Relaxed structures: Ti2TaNbSi8

One point defect at a time was put into Ti2TaNbSi8: Si vacancy (site 2 of 6); Si vacancy (site 5 of 6). The perfect cell has 24 atoms. Its lattice was held, and the atoms relaxed.

A neutral Si vacancy (site 2 of 6) in Ti2TaNbSi8 (Cm), 24-atom cell, relaxed in PBEsol (VASP):
23
Lattice="-1.7801 0 -6.8221 0 -7.1612 0 -6.1112 3.5806 3.4111" pbc="T T T"
Ta -2.936 -3.581 -5.664
Nb -2.964 0 -5.573
Si -1.85 -5.335 -4.075
Si -1.85 -1.826 -4.075
Si -4.485 -3.581 -3.413
Si -4.457 0 -3.398
Ti -6.334 -1.769 -2.881
Ti -6.334 1.769 -2.881
Nb -2.04 -3.581 -2.153
Ta -2.08 0 -2.22
Si -3.991 -1.797 -1.684
Si -3.991 1.797 -1.684
Si -6.428 -3.581 -1.063
Si -6.327 0 -1.083
Si -0.732 -5.549 -0.716
Si -0.732 -1.612 -0.716
Si -3.585 -3.581 0.047
Si -3.558 0 0.02
Ti -5.465 -1.77 0.487
Ti -5.465 1.77 0.487
Si -3.137 -1.812 1.717
Si -3.137 1.812 1.717
Si -5.558 0 2.356

A neutral Si vacancy (site 5 of 6) in Ti2TaNbSi8 (Cm), 24-atom cell, relaxed in PBEsol (VASP):
23
Lattice="-1.7801 0 -6.8221 0 -7.1612 0 -6.1112 3.5806 3.4111" pbc="T T T"
Ta -2.927 -3.581 -5.559
Nb -2.971 0 -5.632
Si -1.623 -5.548 -4.131
Si -1.623 -1.613 -4.131
Si -4.477 -3.581 -3.362
Si -4.445 0 -3.392
Ti -6.354 -1.763 -2.927
Ti -6.354 1.763 -2.927
Nb -2.047 -3.581 -2.248
Ta -2.072 0 -2.162
Si -4.028 -1.81 -1.694
Si -4.028 1.81 -1.694
Si -6.444 0 -1.053
Si -0.959 -5.336 -0.661
Si -0.959 -1.825 -0.661
Si -3.592 -3.581 0
Si -3.569 0 0.017
Ti -5.445 -1.774 0.529
Ti -5.445 1.774 0.529
Si -3.101 -1.798 1.726
Si -3.101 1.798 1.726
Si -5.442 0 2.321
Si -5.536 -3.581 2.353
